Relaxed structures: SiGeC2

Hydrostatic pressure was applied to SiGeC2. The atoms and the lattice relaxed at each pressure.

SiGeC2 (P3m1), relaxed in HSE06 (VASP):
{"group": "P3m1", "cell": {"a": 3.146, "c": 20.617}, "sites": [["C", "1a", 0, 0, 0.0974], ["C", "1a", 0, 0, 0.3401], ["C", "1a", 0, 0, 0.5899], ["C", "1a", 0, 0, 0.8471], ["C", "1b", "1/3", "2/3", 0.2191], ["C", "1b", "1/3", "2/3", 0.7188], ["C", "1c", "2/3", "1/3", 0.4612], ["C", "1c", "2/3", "1/3", 0.9768], ["Ge", "1a", 0, 0, 0.4944], ["Ge", "1a", 0, 0, 0.7516], ["Ge", "1b", "1/3", "2/3", 0.6229], ["Ge", "1c", "2/3", "1/3", 0.8802], ["Si", "1a", 0, 0, 0.0058], ["Si", "1a", 0, 0, 0.2486], ["Si", "1b", "1/3", "2/3", 0.1273], ["Si", "1c", "2/3", "1/3", 0.3699]]}

SiGeC2 (P3m1), relaxed in PBEsol (VASP):
{"group": "P3m1", "cell": {"a": 3.151, "c": 20.66}, "sites": [["C", "1a", 0, 0, 0.0973], ["C", "1a", 0, 0, 0.3402], ["C", "1a", 0, 0, 0.59], ["C", "1a", 0, 0, 0.847], ["C", "1b", "1/3", "2/3", 0.2191], ["C", "1b", "1/3", "2/3", 0.7188], ["C", "1c", "2/3", "1/3", 0.4614], ["C", "1c", "2/3", "1/3", 0.9766], ["Ge", "1a", 0, 0, 0.4947], ["Ge", "1a", 0, 0, 0.7516], ["Ge", "1b", "1/3", "2/3", 0.623], ["Ge", "1c", "2/3", "1/3", 0.8801], ["Si", "1a", 0, 0, 0.0057], ["Si", "1a", 0, 0, 0.2486], ["Si", "1b", "1/3", "2/3", 0.1272], ["Si", "1c", "2/3", "1/3", 0.3699]]}

SiGeC2 (P3m1), relaxed in r2SCAN (VASP):
{"group": "P3m1", "cell": {"a": 3.152, "c": 20.675}, "sites": [["C", "1a", 0, 0, 0.0973], ["C", "1a", 0, 0, 0.34], ["C", "1a", 0, 0, 0.5899], ["C", "1a", 0, 0, 0.8471], ["C", "1b", "1/3", "2/3", 0.2191], ["C", "1b", "1/3", "2/3", 0.7188], ["C", "1c", "2/3", "1/3", 0.461], ["C", "1c", "2/3", "1/3", 0.9769], ["Ge", "1a", 0, 0, 0.4945], ["Ge", "1a", 0, 0, 0.7517], ["Ge", "1b", "1/3", "2/3", 0.6229], ["Ge", "1c", "2/3", "1/3", 0.8803], ["Si", "1a", 0, 0, 0.0059], ["Si", "1a", 0, 0, 0.2486], ["Si", "1b", "1/3", "2/3", 0.1273], ["Si", "1c", "2/3", "1/3", 0.3698]]}

SiGeC2 (P3m1), relaxed in MS0 (VASP):
{"group": "P3m1", "cell": {"a": 3.147, "c": 20.629}, "sites": [["C", "1a", 0, 0, 0.0975], ["C", "1a", 0, 0, 0.3401], ["C", "1a", 0, 0, 0.5895], ["C", "1a", 0, 0, 0.8473], ["C", "1b", "1/3", "2/3", 0.2192], ["C", "1b", "1/3", "2/3", 0.7187], ["C", "1c", "2/3", "1/3", 0.461], ["C", "1c", "2/3", "1/3", 0.977], ["Ge", "1a", 0, 0, 0.494], ["Ge", "1a", 0, 0, 0.7517], ["Ge", "1b", "1/3", "2/3", 0.6226], ["Ge", "1c", "2/3", "1/3", 0.8805], ["Si", "1a", 0, 0, 0.0059], ["Si", "1a", 0, 0, 0.2487], ["Si", "1b", "1/3", "2/3", 0.1274], ["Si", "1c", "2/3", "1/3", 0.3698]]}

SiGeC2 (P3m1), at 2 GPa, relaxed in HSE06 (VASP):
{"group": "P3m1", "cell": {"a": 3.136, "c": 20.553}, "sites": [["C", "1a", 0, 0, 0.0974], ["C", "1a", 0, 0, 0.3401], ["C", "1a", 0, 0, 0.5899], ["C", "1a", 0, 0, 0.8471], ["C", "1b", "1/3", "2/3", 0.2191], ["C", "1b", "1/3", "2/3", 0.7188], ["C", "1c", "2/3", "1/3", 0.4612], ["C", "1c", "2/3", "1/3", 0.9768], ["Ge", "1a", 0, 0, 0.4945], ["Ge", "1a", 0, 0, 0.7516], ["Ge", "1b", "1/3", "2/3", 0.6229], ["Ge", "1c", "2/3", "1/3", 0.8802], ["Si", "1a", 0, 0, 0.0058], ["Si", "1a", 0, 0, 0.2486], ["Si", "1b", "1/3", "2/3", 0.1273], ["Si", "1c", "2/3", "1/3", 0.3698]]}

SiGeC2 (P3m1), at 2 GPa, relaxed in PBEsol (VASP):
{"group": "P3m1", "cell": {"a": 3.141, "c": 20.595}, "sites": [["C", "1a", 0, 0, 0.0973], ["C", "1a", 0, 0, 0.3402], ["C", "1a", 0, 0, 0.59], ["C", "1a", 0, 0, 0.847], ["C", "1b", "1/3", "2/3", 0.2191], ["C", "1b", "1/3", "2/3", 0.7188], ["C", "1c", "2/3", "1/3", 0.4613], ["C", "1c", "2/3", "1/3", 0.9766], ["Ge", "1a", 0, 0, 0.4947], ["Ge", "1a", 0, 0, 0.7516], ["Ge", "1b", "1/3", "2/3", 0.623], ["Ge", "1c", "2/3", "1/3", 0.8802], ["Si", "1a", 0, 0, 0.0057], ["Si", "1a", 0, 0, 0.2486], ["Si", "1b", "1/3", "2/3", 0.1272], ["Si", "1c", "2/3", "1/3", 0.3699]]}

SiGeC2 (P3m1), at 2 GPa, relaxed in r2SCAN (VASP):
{"group": "P3m1", "cell": {"a": 3.142, "c": 20.61}, "sites": [["C", "1a", 0, 0, 0.0974], ["C", "1a", 0, 0, 0.34], ["C", "1a", 0, 0, 0.5898], ["C", "1a", 0, 0, 0.8471], ["C", "1b", "1/3", "2/3", 0.2191], ["C", "1b", "1/3", "2/3", 0.7188], ["C", "1c", "2/3", "1/3", 0.461], ["C", "1c", "2/3", "1/3", 0.9769], ["Ge", "1a", 0, 0, 0.4945], ["Ge", "1a", 0, 0, 0.7517], ["Ge", "1b", "1/3", "2/3", 0.6229], ["Ge", "1c", "2/3", "1/3", 0.8803], ["Si", "1a", 0, 0, 0.0059], ["Si", "1a", 0, 0, 0.2486], ["Si", "1b", "1/3", "2/3", 0.1273], ["Si", "1c", "2/3", "1/3", 0.3698]]}

SiGeC2 (P3m1), at 2 GPa, relaxed in MS0 (VASP):
{"group": "P3m1", "cell": {"a": 3.137, "c": 20.57}, "sites": [["C", "1a", 0, 0, 0.0975], ["C", "1a", 0, 0, 0.3401], ["C", "1a", 0, 0, 0.5895], ["C", "1a", 0, 0, 0.8473], ["C", "1b", "1/3", "2/3", 0.2192], ["C", "1b", "1/3", "2/3", 0.7187], ["C", "1c", "2/3", "1/3", 0.461], ["C", "1c", "2/3", "1/3", 0.977], ["Ge", "1a", 0, 0, 0.494], ["Ge", "1a", 0, 0, 0.7517], ["Ge", "1b", "1/3", "2/3", 0.6226], ["Ge", "1c", "2/3", "1/3", 0.8805], ["Si", "1a", 0, 0, 0.0059], ["Si", "1a", 0, 0, 0.2487], ["Si", "1b", "1/3", "2/3", 0.1274], ["Si", "1c", "2/3", "1/3", 0.3698]]}

SiGeC2 (P3m1), at 4 GPa, relaxed in HSE06 (VASP):
{"group": "P3m1", "cell": {"a": 3.127, "c": 20.494}, "sites": [["C", "1a", 0, 0, 0.0974], ["C", "1a", 0, 0, 0.3401], ["C", "1a", 0, 0, 0.5899], ["C", "1a", 0, 0, 0.8471], ["C", "1b", "1/3", "2/3", 0.2191], ["C", "1b", "1/3", "2/3", 0.7188], ["C", "1c", "2/3", "1/3", 0.4612], ["C", "1c", "2/3", "1/3", 0.9768], ["Ge", "1a", 0, 0, 0.4944], ["Ge", "1a", 0, 0, 0.7516], ["Ge", "1b", "1/3", "2/3", 0.6229], ["Ge", "1c", "2/3", "1/3", 0.8803], ["Si", "1a", 0, 0, 0.0058], ["Si", "1a", 0, 0, 0.2485], ["Si", "1b", "1/3", "2/3", 0.1273], ["Si", "1c", "2/3", "1/3", 0.3698]]}

SiGeC2 (P3m1), at 4 GPa, relaxed in PBEsol (VASP):
{"group": "P3m1", "cell": {"a": 3.131, "c": 20.531}, "sites": [["C", "1a", 0, 0, 0.0973], ["C", "1a", 0, 0, 0.3402], ["C", "1a", 0, 0, 0.5899], ["C", "1a", 0, 0, 0.847], ["C", "1b", "1/3", "2/3", 0.2191], ["C", "1b", "1/3", "2/3", 0.7188], ["C", "1c", "2/3", "1/3", 0.4613], ["C", "1c", "2/3", "1/3", 0.9766], ["Ge", "1a", 0, 0, 0.4947], ["Ge", "1a", 0, 0, 0.7517], ["Ge", "1b", "1/3", "2/3", 0.623], ["Ge", "1c", "2/3", "1/3", 0.8802], ["Si", "1a", 0, 0, 0.0057], ["Si", "1a", 0, 0, 0.2485], ["Si", "1b", "1/3", "2/3", 0.1272], ["Si", "1c", "2/3", "1/3", 0.3699]]}

SiGeC2 (P3m1), at 4 GPa, relaxed in r2SCAN (VASP):
{"group": "P3m1", "cell": {"a": 3.132, "c": 20.548}, "sites": [["C", "1a", 0, 0, 0.0974], ["C", "1a", 0, 0, 0.34], ["C", "1a", 0, 0, 0.5898], ["C", "1a", 0, 0, 0.8471], ["C", "1b", "1/3", "2/3", 0.2191], ["C", "1b", "1/3", "2/3", 0.7188], ["C", "1c", "2/3", "1/3", 0.461], ["C", "1c", "2/3", "1/3", 0.9769], ["Ge", "1a", 0, 0, 0.4945], ["Ge", "1a", 0, 0, 0.7517], ["Ge", "1b", "1/3", "2/3", 0.6229], ["Ge", "1c", "2/3", "1/3", 0.8803], ["Si", "1a", 0, 0, 0.0059], ["Si", "1a", 0, 0, 0.2486], ["Si", "1b", "1/3", "2/3", 0.1273], ["Si", "1c", "2/3", "1/3", 0.3698]]}

SiGeC2 (P3m1), at 4 GPa, relaxed in MS0 (VASP):
{"group": "P3m1", "cell": {"a": 3.128, "c": 20.513}, "sites": [["C", "1a", 0, 0, 0.0975], ["C", "1a", 0, 0, 0.3401], ["C", "1a", 0, 0, 0.5895], ["C", "1a", 0, 0, 0.8473], ["C", "1b", "1/3", "2/3", 0.2192], ["C", "1b", "1/3", "2/3", 0.7187], ["C", "1c", "2/3", "1/3", 0.461], ["C", "1c", "2/3", "1/3", 0.977], ["Ge", "1a", 0, 0, 0.494], ["Ge", "1a", 0, 0, 0.7517], ["Ge", "1b", "1/3", "2/3", 0.6226], ["Ge", "1c", "2/3", "1/3", 0.8806], ["Si", "1a", 0, 0, 0.0059], ["Si", "1a", 0, 0, 0.2487], ["Si", "1b", "1/3", "2/3", 0.1274], ["Si", "1c", "2/3", "1/3", 0.3698]]}

SiGeC2 (P3m1), at 8 GPa, relaxed in HSE06 (VASP):
{"group": "P3m1", "cell": {"a": 3.109, "c": 20.381}, "sites": [["C", "1a", 0, 0, 0.0974], ["C", "1a", 0, 0, 0.3401], ["C", "1a", 0, 0, 0.5898], ["C", "1a", 0, 0, 0.8471], ["C", "1b", "1/3", "2/3", 0.2191], ["C", "1b", "1/3", "2/3", 0.7187], ["C", "1c", "2/3", "1/3", 0.4611], ["C", "1c", "2/3", "1/3", 0.9768], ["Ge", "1a", 0, 0, 0.4944], ["Ge", "1a", 0, 0, 0.7517], ["Ge", "1b", "1/3", "2/3", 0.6229], ["Ge", "1c", "2/3", "1/3", 0.8803], ["Si", "1a", 0, 0, 0.0058], ["Si", "1a", 0, 0, 0.2485], ["Si", "1b", "1/3", "2/3", 0.1273], ["Si", "1c", "2/3", "1/3", 0.3698]]}

SiGeC2 (P3m1), at 8 GPa, relaxed in PBEsol (VASP):
{"group": "P3m1", "cell": {"a": 3.113, "c": 20.412}, "sites": [["C", "1a", 0, 0, 0.0973], ["C", "1a", 0, 0, 0.3401], ["C", "1a", 0, 0, 0.5899], ["C", "1a", 0, 0, 0.847], ["C", "1b", "1/3", "2/3", 0.2191], ["C", "1b", "1/3", "2/3", 0.7188], ["C", "1c", "2/3", "1/3", 0.4613], ["C", "1c", "2/3", "1/3", 0.9766], ["Ge", "1a", 0, 0, 0.4946], ["Ge", "1a", 0, 0, 0.7517], ["Ge", "1b", "1/3", "2/3", 0.623], ["Ge", "1c", "2/3", "1/3", 0.8803], ["Si", "1a", 0, 0, 0.0057], ["Si", "1a", 0, 0, 0.2485], ["Si", "1b", "1/3", "2/3", 0.1272], ["Si", "1c", "2/3", "1/3", 0.3698]]}

SiGeC2 (P3m1), at 8 GPa, relaxed in r2SCAN (VASP):
{"group": "P3m1", "cell": {"a": 3.114, "c": 20.43}, "sites": [["C", "1a", 0, 0, 0.0974], ["C", "1a", 0, 0, 0.34], ["C", "1a", 0, 0, 0.5898], ["C", "1a", 0, 0, 0.8471], ["C", "1b", "1/3", "2/3", 0.2191], ["C", "1b", "1/3", "2/3", 0.7188], ["C", "1c", "2/3", "1/3", 0.461], ["C", "1c", "2/3", "1/3", 0.9769], ["Ge", "1a", 0, 0, 0.4944], ["Ge", "1a", 0, 0, 0.7518], ["Ge", "1b", "1/3", "2/3", 0.6229], ["Ge", "1c", "2/3", "1/3", 0.8804], ["Si", "1a", 0, 0, 0.0059], ["Si", "1a", 0, 0, 0.2485], ["Si", "1b", "1/3", "2/3", 0.1273], ["Si", "1c", "2/3", "1/3", 0.3697]]}

SiGeC2 (P3m1), at 8 GPa, relaxed in MS0 (VASP):
{"group": "P3m1", "cell": {"a": 3.111, "c": 20.404}, "sites": [["C", "1a", 0, 0, 0.0975], ["C", "1a", 0, 0, 0.3402], ["C", "1a", 0, 0, 0.5895], ["C", "1a", 0, 0, 0.8471], ["C", "1b", "1/3", "2/3", 0.2193], ["C", "1b", "1/3", "2/3", 0.7186], ["C", "1c", "2/3", "1/3", 0.4611], ["C", "1c", "2/3", "1/3", 0.9769], ["Ge", "1a", 0, 0, 0.4941], ["Ge", "1a", 0, 0, 0.7516], ["Ge", "1b", "1/3", "2/3", 0.6226], ["Ge", "1c", "2/3", "1/3", 0.8805], ["Si", "1a", 0, 0, 0.0059], ["Si", "1a", 0, 0, 0.2487], ["Si", "1b", "1/3", "2/3", 0.1274], ["Si", "1c", "2/3", "1/3", 0.3699]]}
